Relaxed structures: Co2GeSi

A uniaxial stress strained Co2GeSi along [100]. Positive strain is tensile. The atoms and the rest of the lattice relaxed, so that the only stress is the imposed one.

Co2GeSi (P21), -1% uniaxial strain along [100], relaxed in PBEsol (VASP):
{"group": "P2_1", "cell": {"a": 4.43, "b": 4.489, "c": 4.501, "beta": 90.51}, "sites": [["Co", "2a", 0.1387, 0.6425, 0.8859], ["Co", "2a", 0.3534, 0.3594, 0.3976], ["Ge", "2a", 0.3408, 0.1569, 0.9064], ["Si", "2a", 0.1555, 0.8411, 0.4126]]}

Co2GeSi (P21), +1% uniaxial strain along [100], relaxed in PBEsol (VASP):
{"group": "P2_1", "cell": {"a": 4.472, "b": 4.463, "c": 4.52, "beta": 90.55}, "sites": [["Co", "2a", 0.1138, 0.3572, 0.8629], ["Co", "2a", 0.3969, 0.1406, 0.354], ["Ge", "2a", 0.0943, 0.8432, 0.6604], ["Si", "2a", 0.4115, 0.659, 0.1565]]}

Co2GeSi (P21), +2% uniaxial strain along [100], relaxed in PBEsol (VASP):
{"group": "P2_1", "cell": {"a": 4.46, "b": 4.45, "c": 4.564, "beta": 90.57}, "sites": [["Co", "2a", 0.1139, 0.3571, 0.8638], ["Co", "2a", 0.3964, 0.1405, 0.3543], ["Ge", "2a", 0.0948, 0.8433, 0.6612], ["Si", "2a", 0.4109, 0.6591, 0.1572]]}

Co2GeSi (P21), +2% uniaxial strain along [100], other dimensions held, relaxed in PBEsol (VASP):
{"group": "P2_1", "cell": {"a": 4.486, "b": 4.476, "c": 4.564, "beta": 90.54}, "sites": [["Co", "2a", 0.115, 0.358, 0.8644], ["Co", "2a", 0.3959, 0.1397, 0.355], ["Ge", "2a", 0.0945, 0.8429, 0.6613], ["Si", "2a", 0.4115, 0.6593, 0.1572]]}
